Relaxed structures: Y2C

The outermost plane of Y on both faces of a (11-20) film of Y2C was replaced by Sc, La or Lu. The film has 12 atoms in its cell. They relaxed, at the in-plane lattice that an earlier step gave it.

A (11-20) film of Y2C, about 7 Å thick, relaxed in PBE (GPAW):
12
Lattice="6.469 0 0 -2.0028 5.904 0 0 0 18.3992" pbc="T T F"
Y 0.759 1.564 6.514
Y 3.708 4.34 6.514
C -1.001 2.952 6.955
C 0 0 8.055
Y 4.484 1.466 8.385
Y -0.018 4.438 8.385
Y 0.983 1.486 10.014
Y 3.483 4.418 10.014
C -1.001 2.952 10.344
C 0 0 11.445
Y 4.709 1.388 11.886
Y -0.243 4.516 11.886

A (11-20) film of Y2C, about 7 Å thick, with Lu for the outermost Y, relaxed in PBE (GPAW):
12
Lattice="6.469 0 0 -2.0028 5.904 0 0 0 18.3724" pbc="T T F"
Lu 0.741 1.555 6.579
Lu 3.725 4.349 6.579
C -1.001 2.952 6.921
C 0 0 8.065
Y 4.469 1.477 8.353
Y -0.002 4.427 8.353
Y 0.999 1.475 10.02
Y 3.467 4.429 10.02
C -1.001 2.952 10.308
C 0 0 11.452
Lu 4.726 1.397 11.793
Lu -0.26 4.507 11.793
